Computed properties of Au2B (Pnnm)

Au2B was modelled from Pt2B (Pnnm) by replacing Pt by Au.

Structure relaxed by PBEsol in our DFT code. Relaxed separately: the hybrid HSE06 (our DFT code), SCAN+rVV10 (VASP) and r2SCAN (our DFT code).

Computing times, on virtual CPUs of a shared Intel Xeon server
Method | k-points | One run
PBEsol (our DFT code) | 8×6×11 | 98 s on 1 CPU
SCAN+rVV10 (VASP) | 8×6×11 | not given
r2SCAN (our DFT code) | 8×6×11 | 1.7 min on 1 CPU
HISS (our DFT code) | 7×5×9 | 3.5 min on 4 CPUs
HSE06 (our DFT code) | 7×5×9 | 2.3 min on 4 CPUs
One run is the wall time to compute the 6-atom cell from scratch, at fixed geometry with those k-points, plus any analysis of its bands, orbitals and charges, which differs between methods.

The cell's proportions changed by 30% as it relaxed. A machine-learned potential finds that this structure, once disturbed, distorts and gains at least 8 meV per atom. The relaxed crystal lies within 0.1 Å of the higher symmetry P42/mnm. In a test of crystals so near a higher symmetry, about one in twenty had stopped over 1 meV per atom short of its minimum. HSE06 tends to make a metal's bands too wide and its moments too large, so a GGA is often nearer to measurement. SCAN+rVV10 is the meta-GGA SCAN with nonlocal correlation for dispersion forces. The density of states is a broadened average over interpolated bands, and can be 20% or more from the value at the Fermi level itself.

The crystal is orthorhombic (Pnnm). Its primitive cell in fractional coordinates:
a, b, c = 4.979, 5.026, 3.619 Å; α, β, γ = 90°, 90°, 90°
B 0 0 0
B 0.5 0.5 0.5
Au 0.3038 0.3044 0
Au 0.6962 0.6956 0
Au 0.8038 0.1956 0.5
Au 0.1962 0.8044 0.5

Property | PBEsol | HSE06 | SCAN+rVV10 | r2SCAN
Formation energy (eV/atom) | 0.488 | 0.596 | 0.428 | 0.511
Volume per atom (Å³) | 15.09 | 15.45 | 14.98 | 15.51
Density of states at E_F (states/eV per atom) | 0.32 | 0.24 | 0.30 | 0.30
Highest phonon at Γ (cm⁻¹) | 545 | 533 | n/a | 531

It has no band gap in PBEsol, and the states at the Fermi level are mainly B p and Au d. It has none in HISS or HSE06 either. The machine-learned potential PET-OMAD-S has no result, as it relaxes the crystal to another structure.

At 0 K, PBEsol finds almost no stiffness against one strain, though HSE06 finds no imaginary vibration at the zone centre. In PBEsol it is unstable against its elements.